Relaxed structures: ZrO2

The outermost plane of O on both faces of a (100) film of ZrO2 was replaced by S or Se. The film has 24 atoms in its cell. They relaxed, at the in-plane lattice that an earlier step gave it.

A (100) film of ZrO2, about 10 Å thick, with Se for the outermost O, relaxed in PBEsol (Quantum ESPRESSO):
24
Lattice="5.0508 0 0 0 5.0711 0 0 0 22.7924" pbc="T T F"
Se 5.049 2.358 5.76
Se 2.523 4.894 5.76
Zr 3.788 1.088 7.569
Zr 1.263 3.624 7.569
O 2.525 2.356 8.531
O 0 4.892 8.531
O 0 2.356 9.068
O 2.526 4.892 9.068
Zr 1.263 1.088 10.099
Zr 3.788 3.624 10.099
O 2.526 2.356 11.133
O 0.001 4.891 11.133
O 0.001 2.356 11.659
O 2.526 4.891 11.659
Zr 3.788 1.088 12.694
Zr 1.263 3.624 12.694
O 2.526 2.356 13.724
O 0 4.892 13.724
O 0 2.356 14.261
O 2.525 4.891 14.261
Zr 1.263 1.088 15.223
Zr 3.788 3.624 15.223
Se 2.523 2.358 17.032
Se 5.049 4.894 17.032
